Crystal record: CaSnZn2O4 (P2/m)

CaSnZn2O4 was derived from MgSnZn2O4 (P2/m; itself made from MgZnO2 by substitution) by replacing Mg by Ca.

We optimised the atoms and lattice with plane-wave r2SCAN in VASP, keeping the symmetry. We then ran the hybrid HSE06 (VASP) on the result. For comparison we relaxed it with PBEsol (GPAW).

Computing times, on virtual CPUs of a shared Intel Xeon server
Method | k-points | One run
r2SCAN (VASP) | 8×13×7 | not given
r2SCAN (GPAW) | 8×13×7 | 14 min on 8 CPUs
PBEsol (GPAW) | 8×13×7 | 5.8 min on 8 CPUs
MS-B86bl (VASP) | 8×13×7 | not given
HSE06 (VASP) | 4×7×4 | not given
RPA@r2SCAN (VASP) | n/a | not given
One run is the wall time to compute the 8-atom cell from scratch, at fixed geometry with those k-points, plus any analysis of its bands, orbitals and charges, which differs between methods. The RPA's time for a cell covers about twenty starts of its program, on the primitive cell and several k-meshes, which count as one run.

A machine-learned potential finds that this structure, once disturbed, distorts and gains at least 133 meV per atom.

The crystal is monoclinic (P2/m). Its primitive cell in POSCAR format:
CaSnZn2O4
1.0
5.6402 0 0.0735
0 3.2825 0
-1.8275 0 5.2996
O Ca Zn Sn
4 1 2 1
Direct
0.2749 0 0.7472
0.7251 0 0.2528
0.2945 0.5 0.2655
0.7055 0.5 0.7345
0 0.5 0.5
0.5 0 0.5
0.5 0.5 0
0 0 0

Ca has 6 O at 2.38 to 2.42 Å; Zn has 6 O at 2.15 to 2.28 Å; Sn has 6 O at 2.41 to 2.47 Å.

Property | Method and value
Band gap (eV) | r2SCAN gives 0.55, HSE06 gives 1.07, PBEsol gives 0.25
Formation energy (eV/atom) | r2SCAN gives −1.688, PBEsol gives −1.569
Volume per atom (Å³) | r2SCAN gives 12.32, PBEsol gives 12.12
Harmonic-mean electron mass (m_e) | r2SCAN gives 0.350
Harmonic-mean hole mass (m_e) | r2SCAN gives 0.50

In r2SCAN the gap is indirect; the valence edge is mainly O p and Sn s.

At 0 K, the machine-learned potential MACE-MPA-0 finds it unstable, with imaginary vibration at the zone centre (down to 89i cm⁻¹). The RPA's numerical error is about 5 meV per atom in a crystal with a clear gap and 15 in one without, or at times three times that, so it doesn't resolve smaller differences. In RPA@r2SCAN (VASP), at the r2SCAN geometry, this crystal's formation energy from the elements is −1.731 eV/atom.